Relaxed structures from a DFT study of Cr on B's site in BAs (F-43m)

They can include metastable forms, forms that only their symmetry keeps from distorting, and reference structures, such as a clean host or a free molecule. Many lattices were held, and may come from another functional.

A supercell with the defect (32 As, 31 B and 1 Cr atoms, charge +1, net moment 2 μB), relaxed in r2SCAN:
64
Lattice="0 9.573 0 -9.573 0 0 0 0 9.573" pbc="T T T"
B -4.786 0 0.004
Cr 0 0 0.003
B -2.43 2.429 0.014
B -4.786 4.786 0.004
B 0 4.786 0.004
B -7.143 7.143 0.014
As -3.598 1.197 1.201
As -5.964 3.609 1.204
As -1.197 3.597 1.201
As -8.376 5.975 1.201
As -3.609 5.964 1.204
As -5.975 8.376 1.201
As -8.248 1.325 1.329
As -1.325 8.248 1.329
B -2.43 0.01 2.433
B -4.785 2.394 2.398
B -0.01 2.429 2.433
B -7.179 4.788 2.398
B -2.394 4.785 2.398
B -9.563 7.143 2.433
B -4.788 7.178 2.398
B -7.143 9.562 2.433
As -5.964 1.2 3.613
As -1.197 1.197 3.601
As -8.373 3.609 3.613
As -3.59 3.59 3.594
As -5.983 5.983 3.594
As -1.2 5.964 3.613
As -8.376 8.376 3.601
As -3.609 8.373 3.613
B -4.786 0 4.79
B 0 0 4.79
B -7.178 2.394 4.791
B -2.394 2.394 4.789
B -4.786 4.786 4.791
B 0 4.786 4.79
B -7.179 7.179 4.789
B -2.394 7.178 4.791
As -8.376 1.197 5.979
As -3.609 1.2 5.968
As -5.983 3.59 5.987
As -1.2 3.608 5.968
As -8.373 5.964 5.968
As -3.59 5.983 5.987
As -5.964 8.373 5.968
As -1.197 8.376 5.979
B -7.143 0.01 7.147
B -9.562 2.429 7.147
B -0.011 7.143 7.147
B -2.429 9.562 7.147
B -4.788 2.394 7.182
B -7.179 4.785 7.182
B -2.394 4.787 7.182
B -4.785 7.179 7.182
As -1.325 1.325 8.251
As -8.248 8.247 8.251
As -5.975 1.197 8.38
As -8.376 3.597 8.38
As -3.609 3.609 8.377
As -5.964 5.964 8.377
As -1.197 5.975 8.38
As -3.598 8.376 8.38
B -7.143 2.429 9.566
B -2.429 7.143 9.566

A supercell with the defect (108 As, 107 B and 1 Cr atoms, charge +1, net moment 2 μB), relaxed in r2SCAN:
216
Lattice="0 14.3596 0 -14.3596 0 0 0 0 14.3596" pbc="T T T"
B -9.566 0 0
B -4.793 0 0
Cr 0 0 0
B -7.18 2.396 0
B -2.435 2.436 0.009
B -4.803 4.803 0.003
B 0 4.794 0
B -11.964 7.18 0
B -7.18 7.18 0
B -2.396 7.18 0
B -9.556 9.557 0.003
B 0 9.566 0
B -11.924 11.924 0.009
B -7.18 11.964 0
As -8.373 1.198 1.198
As -3.603 1.198 1.198
As -10.74 3.619 1.202
As -5.987 3.594 1.198
As -1.198 3.603 1.198
As -13.162 5.987 1.198
As -8.37 5.99 1.199
As -3.594 5.987 1.198
As -10.766 8.372 1.198
As -5.99 8.369 1.199
As -1.198 8.372 1.198
As -3.62 10.74 1.202
As -13.162 10.757 1.198
As -8.373 10.766 1.198
As -10.757 13.162 1.198
As -5.987 13.161 1.198
As -13.031 1.329 1.329
As -1.329 13.03 1.329
B -7.18 0 2.396
B -2.435 0.01 2.435
B -9.565 2.396 2.396
B -4.792 2.397 2.396
B -0.009 2.436 2.435
B -11.963 4.795 2.396
B -7.179 4.79 2.395
B -2.396 4.792 2.396
B -9.57 7.18 2.395
B -4.789 7.18 2.395
B 0 7.18 2.396
B -11.963 9.568 2.396
B -7.18 9.57 2.395
B -2.396 9.565 2.396
B -14.35 11.924 2.435
B -9.567 11.963 2.396
B -4.794 11.964 2.396
B -11.924 14.35 2.435
As -10.74 1.201 3.62
As -5.987 1.198 3.594
As -1.198 1.198 3.603
As -13.158 3.619 3.62
As -8.373 3.594 3.594
As -3.591 3.59 3.591
As -10.766 5.987 3.594
As -5.983 5.983 3.592
As -1.198 5.987 3.594
As -13.162 8.372 3.594
As -8.376 8.376 3.592
As -3.594 8.372 3.594
As -1.202 10.74 3.62
As -10.769 10.769 3.591
As -5.987 10.765 3.594
As -13.162 13.162 3.603
As -8.373 13.161 3.594
As -3.62 13.158 3.62
B -4.803 0.004 4.803
B 0 0 4.793
B -11.963 2.396 4.794
B -7.179 2.396 4.789
B -2.396 2.397 4.792
B -9.571 4.788 4.788
B -4.787 4.787 4.787
B -0.003 4.803 4.803
B -11.964 7.18 4.789
B -7.18 7.18 4.787
B -2.395 7.18 4.789
B -14.356 9.557 4.803
B -9.572 9.573 4.787
B -4.788 9.572 4.788
B -11.963 11.963 4.792
B -7.18 11.964 4.789
B -2.396 11.964 4.794
B -9.556 14.356 4.803
As -13.162 1.198 5.987
As -8.37 1.199 5.99
As -3.594 1.198 5.987
As -10.766 3.594 5.987
As -5.983 3.592 5.984
As -1.198 3.594 5.987
As -13.161 5.99 5.99
As -8.376 5.984 5.984
As -3.592 5.983 5.984
As -10.768 8.376 5.984
As -5.984 8.375 5.984
As -1.199 8.369 5.99
As -13.162 10.766 5.987
As -8.376 10.767 5.984
As -3.594 10.765 5.987
As -10.766 13.161 5.987
As -5.99 13.161 5.99
As -1.198 13.161 5.987
B -11.964 0 7.18
B -7.18 0 7.18
B -2.396 0 7.18
B -9.57 2.396 7.18
B -4.789 2.396 7.179
B 0 2.396 7.18
B -11.964 4.79 7.18
B -7.18 4.788 7.18
B -2.395 4.79 7.179
B -9.572 7.18 7.18
B -4.787 7.18 7.18
B 0 7.18 7.18
B -11.964 9.57 7.179
B -7.18 9.572 7.18
B -2.395 9.57 7.18
B -9.57 11.964 7.179
B -4.789 11.964 7.18
B 0 11.964 7.18
As -10.766 1.198 8.373
As -5.99 1.199 8.37
As -1.198 1.198 8.373
As -13.162 3.594 8.373
As -8.376 3.592 8.376
As -3.594 3.594 8.373
As -10.768 5.983 8.376
As -5.984 5.984 8.376
As -1.199 5.99 8.37
As -13.161 8.369 8.37
As -8.376 8.375 8.376
As -3.592 8.376 8.376
As -10.766 10.765 8.373
As -5.983 10.767 8.376
As -1.198 10.766 8.373
As -13.162 13.161 8.373
As -8.37 13.161 8.37
As -3.594 13.161 8.373
B -9.556 0.004 9.556
B 0 0 9.566
B -11.963 2.397 9.567
B -7.18 2.396 9.57
B -2.396 2.396 9.565
B -14.356 4.803 9.556
B -9.572 4.787 9.572
B -4.788 4.788 9.571
B -11.964 7.18 9.57
B -7.18 7.18 9.572
B -2.395 7.18 9.57
B -9.571 9.572 9.571
B -4.787 9.573 9.572
B -0.003 9.557 9.556
B -11.963 11.964 9.565
B -7.179 11.964 9.57
B -2.396 11.963 9.567
B -4.803 14.356 9.556
As -3.62 1.201 10.74
As -1.202 3.619 10.74
As -13.158 10.74 10.74
As -10.74 13.158 10.74
As -13.162 1.198 10.757
As -8.373 1.198 10.766
As -10.769 3.59 10.769
As -5.987 3.594 10.766
As -13.162 5.987 10.766
As -8.376 5.983 10.768
As -3.594 5.987 10.766
As -10.766 8.372 10.766
As -5.983 8.376 10.768
As -1.198 8.372 10.766
As -8.373 10.765 10.766
As -3.591 10.769 10.769
As -5.987 13.161 10.766
As -1.198 13.162 10.757
B -11.924 0.01 11.924
B -14.35 2.436 11.924
B -0.009 11.924 11.924
B -2.435 14.35 11.924
B -7.18 0 11.963
B -9.567 2.397 11.963
B -4.794 2.396 11.963
B -11.963 4.792 11.963
B -7.18 4.79 11.964
B -2.396 4.795 11.963
B -9.57 7.18 11.964
B -4.789 7.18 11.964
B 0 7.18 11.963
B -11.963 9.565 11.963
B -7.179 9.57 11.964
B -2.396 9.568 11.963
B -9.565 11.964 11.963
B -4.792 11.963 11.963
As -1.329 1.329 13.031
As -13.031 13.03 13.031
As -10.757 1.198 13.162
As -5.987 1.198 13.162
As -13.162 3.603 13.162
As -8.373 3.594 13.162
As -3.62 3.619 13.158
As -10.766 5.987 13.162
As -5.99 5.99 13.161
As -1.198 5.987 13.162
As -13.162 8.372 13.162
As -8.37 8.369 13.161
As -3.594 8.372 13.162
As -10.74 10.74 13.158
As -5.987 10.766 13.162
As -1.198 10.757 13.162
As -8.373 13.161 13.162
As -3.603 13.162 13.162
B -11.924 2.436 14.35
B -2.435 11.924 14.35
B -9.556 4.803 14.356
B -4.803 9.557 14.356

A supercell with the defect (32 As, 31 B and 1 Cr atoms, charge +1, net moment 2 μB), relaxed in HSE06 with r2SCAN's correction to the forces for the k-mesh:
64
Lattice="0 9.5368 0 -9.5368 0 0 0 0 9.5368" pbc="T T T"
B -2.421 2.422 0.011
B -4.767 4.769 -0.001
B -7.115 7.116 0.011
As -3.585 1.191 1.193
As -5.942 3.595 1.196
As -1.193 3.583 1.193
As -3.597 5.94 1.196
As -8.346 5.952 1.193
As -5.954 8.343 1.193
As -8.207 1.33 1.331
As -1.33 8.207 1.33
B -2.421 0.011 2.421
B -4.766 2.387 2.384
B -0.011 2.422 2.42
B -7.15 4.771 2.384
B -2.384 4.768 2.384
B -9.526 7.116 2.421
B -4.768 7.152 2.384
B -7.115 9.526 2.42
As -5.942 1.195 3.597
As -1.193 1.191 3.585
As -8.342 3.595 3.597
As -3.577 3.575 3.578
As -1.196 5.94 3.597
As -5.961 5.959 3.578
As -8.346 8.343 3.585
As -3.597 8.341 3.597
B -9.536 0.001 4.767
B -4.767 0.001 4.767
B -7.15 2.386 4.768
B -2.384 2.386 4.766
B -4.767 4.77 4.767
B 0.001 4.769 4.767
B -7.15 7.153 4.766
B -2.384 7.152 4.768
As -3.597 1.195 5.942
As -1.196 3.595 5.942
As -8.342 5.94 5.942
As -5.942 8.341 5.942
As -8.345 1.191 5.953
As -5.961 3.575 5.961
As -3.577 5.959 5.962
As -1.193 8.343 5.954
B -7.114 0.012 7.114
B -9.524 2.423 7.114
B -0.011 7.116 7.115
B -2.421 9.526 7.115
B -4.768 2.386 7.15
B -7.151 4.768 7.15
B -2.384 4.77 7.15
B -4.766 7.153 7.15
As -1.331 1.33 8.206
As -8.206 8.206 8.206
As -5.954 1.191 8.345
As -8.345 3.583 8.345
As -3.597 3.595 8.342
As -5.942 5.94 8.342
As -1.193 5.952 8.346
As -3.585 8.343 8.346
B -4.768 0.001 9.536
Cr 0.001 0.001 9.536
B -7.114 2.423 9.525
B -9.536 4.769 9.536
B -2.421 7.116 9.526

A supercell with the defect (32 As, 31 B and 1 Cr atoms, charge +1, net moment 2 μB), relaxed in PBEsol with r2SCAN's correction to the forces for the k-mesh:
64
Lattice="0 9.5552 0 -9.5552 0 0 0 0 9.5552" pbc="T T T"
B -2.423 2.425 0.012
B -7.13 7.132 0.012
As -3.592 1.193 1.196
As -5.955 3.6 1.2
As -1.195 3.59 1.195
As -8.362 5.963 1.195
As -3.602 5.953 1.2
As -5.965 8.36 1.195
As -8.238 1.317 1.32
As -1.319 8.236 1.319
B -2.423 0.014 2.423
B -4.776 2.391 2.389
B -0.012 2.425 2.423
B -7.165 4.779 2.389
B -2.389 4.778 2.389
B -9.542 7.132 2.423
B -4.778 7.167 2.389
B -7.13 9.543 2.423
As -5.955 1.198 3.603
As -1.196 1.193 3.591
As -8.357 3.601 3.603
As -3.584 3.583 3.585
As -5.973 5.971 3.585
As -1.2 5.953 3.602
As -8.362 8.36 3.591
As -3.602 8.355 3.602
B -4.777 0.001 4.777
B 0.001 0.001 4.776
B -7.164 2.391 4.777
B -2.389 2.39 4.776
B -9.554 4.778 4.777
B -4.777 4.779 4.777
B -7.165 7.167 4.776
B -2.389 7.167 4.777
As -8.362 1.194 5.965
As -3.602 1.198 5.955
As -5.973 3.583 5.973
As -1.2 3.6 5.955
As -8.357 5.953 5.955
As -3.584 5.971 5.973
As -5.955 8.355 5.955
As -1.195 8.36 5.965
B -7.13 0.014 7.13
B -9.542 2.425 7.13
B -0.012 7.132 7.13
B -2.423 9.543 7.13
B -4.778 2.391 7.164
B -7.165 4.778 7.164
B -2.389 4.779 7.165
B -4.776 7.167 7.165
As -1.32 1.317 8.238
As -8.238 8.235 8.238
As -5.965 1.194 8.362
As -8.362 3.59 8.362
As -3.603 3.601 8.357
As -5.955 5.953 8.357
As -1.196 5.963 8.362
As -3.592 8.36 8.362
B -7.13 2.425 9.542
B -2.423 7.132 9.542
Cr -9.554 0.002 9.553
B -4.777 0.001 9.554
B -4.777 4.778 9.554
B 0.001 4.779 9.554
